Relaxed structures: Sr2Ir4SnSb3

In Sr2Ir4SnSb3, one Sb atom in 9 (5-fold site) was replaced by P, Ge or Cd. All runs used one cell of 30 atoms, in which the atoms and the lattice relaxed.

Sr2Ir4SnSb3 (C222), relaxed in r2SCAN:
{"group": "C222", "cell": {"a": 6.335, "b": 6.346, "c": 10.912}, "sites": [["Ir", "2a", 0, 0, 0], ["Ir", "2b", 0, 0.5, 0], ["Ir", "4k", 0.25, 0.25, 0.3709], ["Sb", "2d", 0, 0, 0.5], ["Sb", "4k", 0.25, 0.25, 0.133], ["Sn", "2c", 0, 0.5, 0.5], ["Sr", "4k", 0.25, 0.25, 0.7504]]}

Sr2Ir4SnSb3 (C222), relaxed in PBEsol:
{"group": "C222", "cell": {"a": 6.285, "b": 6.297, "c": 10.892}, "sites": [["Ir", "2a", 0, 0, 0], ["Ir", "2b", 0, 0.5, 0], ["Ir", "4k", 0.25, 0.25, 0.3701], ["Sb", "2d", 0, 0, 0.5], ["Sb", "4k", 0.25, 0.25, 0.1334], ["Sn", "2c", 0, 0.5, 0.5], ["Sr", "4k", 0.25, 0.25, 0.7503]]}

Sr2Ir4SnSb3 (C222), relaxed in HISS:
{"group": "C222", "cell": {"a": 6.269, "b": 6.276, "c": 10.869}, "sites": [["Ir", "2a", 0, 0, 0], ["Ir", "2b", 0, 0.5, 0], ["Ir", "4k", 0.25, 0.25, 0.3706], ["Sb", "2d", 0, 0, 0.5], ["Sb", "4k", 0.25, 0.25, 0.1333], ["Sn", "2c", 0, 0.5, 0.5], ["Sr", "4k", 0.25, 0.25, 0.7494]]}

P substituting for Sb (5-fold site) in Sr2Ir4SnSb3 (C222), 1 in 9, relaxed in r2SCAN:
30
Lattice="4.5957 -4.6015 0 8.9453 4.3556 0 0 0 10.6093" pbc="T T T"
Ir 6.811 -2.383 0
Sb 11.284 -0.205 1.266
Sb 6.76 -0.123 1.386
Sb 2.267 -0.041 1.386
Sr 4.536 -2.365 2.628
Sr 9.087 -2.401 2.628
Sr 8.986 2.096 2.637
Ir 11.284 -0.205 3.91
Ir 2.237 -0.057 3.968
Ir 6.791 -0.107 3.968
Sn 6.811 -2.383 5.314
Sb 4.514 -0.082 5.313
Sb 9.04 -0.141 5.35
Sn 11.215 2.041 5.344
Sn 6.758 2.15 5.344
Sb 8.933 4.333 5.35
Ir 4.543 -2.345 6.685
Ir 4.484 2.182 6.685
Ir 8.986 2.096 6.874
Sr 11.284 -0.205 8.01
Sr 6.773 -0.12 7.997
Sr 2.254 -0.044 7.997
P 8.986 2.096 9.165
Sb 4.477 -2.414 9.297
Sb 9.146 -2.351 9.297
Ir 8.975 0.084 10.493
Ir 7.004 2.097 10.488
Ir 10.969 2.095 10.488
Ir 8.998 4.108 10.493
Ir 4.514 -0.082 10.599

P substituting for Sb (5-fold site) in Sr2Ir4SnSb3 (C222), 1 in 9, relaxed in PBEsol:
30
Lattice="4.5604 -4.5667 0 8.8778 4.3239 0 0 0 10.5796" pbc="T T T"
Sb 11.198 -0.202 1.268
Sb 6.709 -0.125 1.386
Sb 2.249 -0.037 1.386
Sr 9.018 -2.384 2.621
Sr 4.501 -2.345 2.621
Sr 8.918 2.081 2.63
Ir 11.198 -0.202 3.891
Ir 2.218 -0.058 3.95
Ir 6.741 -0.104 3.95
Sn 6.76 -2.364 5.297
Sb 4.479 -0.081 5.297
Sb 8.972 -0.138 5.337
Sn 11.129 2.027 5.331
Sn 6.707 2.135 5.331
Sb 8.865 4.3 5.337
Ir 4.51 -2.326 6.673
Ir 4.449 2.164 6.673
Ir 8.918 2.081 6.863
Sr 11.198 -0.202 7.987
Sr 6.722 -0.117 7.973
Sr 2.237 -0.045 7.973
P 8.918 2.081 9.143
Sb 4.443 -2.4 9.265
Sb 9.076 -2.329 9.265
Ir 8.91 0.082 10.464
Ir 6.936 2.077 10.459
Ir 10.901 2.085 10.459
Ir 8.927 4.08 10.464
Ir 6.76 -2.364 10.573
Ir 4.479 -0.081 10.563

Ge substituting for Sb (5-fold site) in Sr2Ir4SnSb3 (C222), 1 in 9, relaxed in r2SCAN:
30
Lattice="4.4664 -4.4689 0 8.9474 4.4835 0 0 0 10.8389" pbc="T T T"
Ir 6.704 -2.23 0.004
Ir 4.471 0.005 0.002
Sb 2.226 -0.007 1.43
Sb 6.716 0.017 1.43
Sb 11.178 0.012 1.402
Sr 4.463 -2.238 2.691
Sr 8.946 -2.221 2.691
Sr 8.945 2.247 2.708
Ir 2.227 -0.002 4.021
Ir 6.716 0.011 4.021
Ir 11.178 0.012 4.002
Sn 6.704 -2.23 5.431
Sb 4.471 0.005 5.422
Sb 8.95 0.016 5.436
Sn 6.722 2.249 5.432
Sn 11.168 2.244 5.432
Sb 8.94 4.477 5.436
Ir 4.459 -2.232 6.838
Ir 4.483 2.241 6.838
Ir 8.945 2.247 6.897
Sr 2.213 -0.017 8.159
Sr 6.73 0.027 8.159
Sr 11.178 0.012 8.166
Sb 4.438 -2.262 9.442
Sb 8.971 -2.197 9.442
Ge 8.945 2.247 9.365
Ir 8.942 0.135 10.781
Ir 6.837 2.244 10.783
Ir 11.053 2.25 10.783
Ir 8.948 4.358 10.781

Ge substituting for Sb (5-fold site) in Sr2Ir4SnSb3 (C222), 1 in 9, relaxed in PBEsol:
30
Lattice="4.4339 -4.4356 0 8.8819 4.4497 0 0 0 10.814" pbc="T T T"
Ir 6.656 -2.213 0.003
Ir 4.439 0.005 0.001
Sb 2.209 -0.009 1.429
Sb 6.668 0.018 1.429
Sb 11.096 0.012 1.401
Sr 4.431 -2.221 2.684
Sr 8.88 -2.205 2.684
Sr 8.88 2.23 2.706
Ir 2.211 -0.001 4.004
Ir 6.666 0.011 4.004
Ir 11.096 0.012 3.986
Sn 6.656 -2.213 5.419
Sb 4.439 0.005 5.41
Sb 8.884 0.016 5.424
Sn 6.672 2.232 5.42
Sn 11.087 2.227 5.42
Sb 8.875 4.443 5.424
Ir 4.428 -2.215 6.831
Ir 4.449 2.225 6.831
Ir 8.88 2.23 6.886
Sr 2.197 -0.017 8.141
Sr 6.68 0.026 8.141
Sr 11.096 0.012 8.146
Ge 8.88 2.23 9.335
Sb 4.404 -2.248 9.419
Sb 8.907 -2.179 9.419
Ir 8.877 0.134 10.756
Ir 6.788 2.227 10.758
Ir 10.971 2.232 10.758
Ir 8.882 4.325 10.756

Cd substituting for Sb (5-fold site) in Sr2Ir4SnSb3 (C222), 1 in 9, relaxed in r2SCAN:
30
Lattice="4.5109 -4.5039 0 9.0588 4.5408 0 0 0 10.8277" pbc="T T T"
Ir 4.57 -4.355 0.044
Ir 2.407 -2.194 0.048
Ir 6.779 -2.24 0.019
Ir 8.987 -0.125 0.044
Ir 4.523 0.012 0.013
Ir 6.639 2.219 0.048
Sb 11.308 0.031 1.326
Sb 2.279 0.022 1.452
Sb 6.768 0.002 1.452
Sr 9.053 2.283 2.613
Sr 4.516 -2.248 2.695
Sr 9.042 -2.231 2.695
Ir 2.261 0.012 4.049
Ir 6.785 0.013 4.049
Ir 11.308 0.031 3.954
Sn 6.779 -2.24 5.446
Sb 4.523 0.012 5.432
Sb 9.065 0.016 5.379
Sb 13.551 0.045 5.379
Sn 6.791 2.296 5.384
Sn 11.315 2.269 5.384
Ir 9.053 2.283 6.712
Ir 4.498 -2.263 6.794
Ir 9.06 -2.216 6.794
Sr 2.204 -0.05 8.136
Sr 6.842 0.074 8.136
Sr 11.308 0.031 8.215
Sb 4.572 -2.19 9.377
Sb 4.474 2.214 9.377
Cd 9.053 2.283 9.486

Cd substituting for Sb (5-fold site) in Sr2Ir4SnSb3 (C222), 1 in 9, relaxed in PBEsol:
30
Lattice="4.4702 -4.4616 0 8.974 4.4952 0 0 0 10.8275" pbc="T T T"
Ir 4.527 -4.347 0.04
Ir 2.351 -2.176 0.043
Ir 6.716 -2.22 0.02
Ir 8.906 -0.092 0.04
Ir 4.481 0.011 0.016
Ir 6.612 2.198 0.043
Sb 11.203 0.028 1.336
Sb 2.258 0.022 1.459
Sb 6.705 0 1.459
Sr 8.968 2.259 2.619
Sr 4.471 -2.23 2.689
Sr 8.962 -2.209 2.689
Ir 11.203 0.028 3.944
Ir 2.244 0.016 4.039
Ir 6.719 0.007 4.039
Sb 4.481 0.011 5.437
Sb 8.98 0.015 5.375
Sb 13.427 0.041 5.375
Sn 11.21 2.247 5.381
Sn 6.727 2.27 5.381
Sn 6.716 -2.22 5.455
Ir 8.968 2.259 6.723
Ir 4.452 -2.247 6.811
Ir 8.981 -2.192 6.811
Sr 2.187 -0.047 8.138
Sr 6.776 0.069 8.138
Sr 11.203 0.028 8.212
Sb 4.519 -2.182 9.385
Sb 4.444 2.204 9.385
Cd 8.968 2.259 9.449

Cd substituting for Sb (5-fold site) in Sr2Ir4SnSb3 (C222), 1 in 9, relaxed in HISS:
30
Lattice="4.4761 -4.4612 0 9.0011 4.5099 0 0 0 10.7637" pbc="T T T"
Ir 4.541 -4.305 0.049
Ir 6.73 -2.214 0.024
Ir 8.92 -0.123 0.049
Ir 4.492 0.016 0.02
Ir 2.397 -2.169 0.052
Ir 6.588 2.201 0.052
Sb 11.231 0.041 1.309
Sb 2.268 0.028 1.45
Sb 6.717 0.005 1.45
Sr 8.993 2.271 2.606
Sr 4.488 -2.222 2.693
Sr 8.973 -2.207 2.693
Ir 11.231 0.041 3.92
Ir 2.249 0.015 4.031
Ir 6.736 0.017 4.031
Sb 9.005 0.017 5.336
Sb 13.457 0.065 5.336
Sn 6.73 -2.214 5.422
Sb 4.492 0.016 5.401
Sn 6.739 2.287 5.35
Sn 11.247 2.256 5.35
Ir 8.993 2.271 6.639
Ir 4.466 -2.241 6.759
Ir 8.995 -2.188 6.759
Sr 2.197 -0.041 8.073
Sr 6.788 0.073 8.073
Sr 11.231 0.041 8.156
Sb 4.544 -2.16 9.327
Sb 4.441 2.193 9.327
Cd 8.993 2.271 9.426
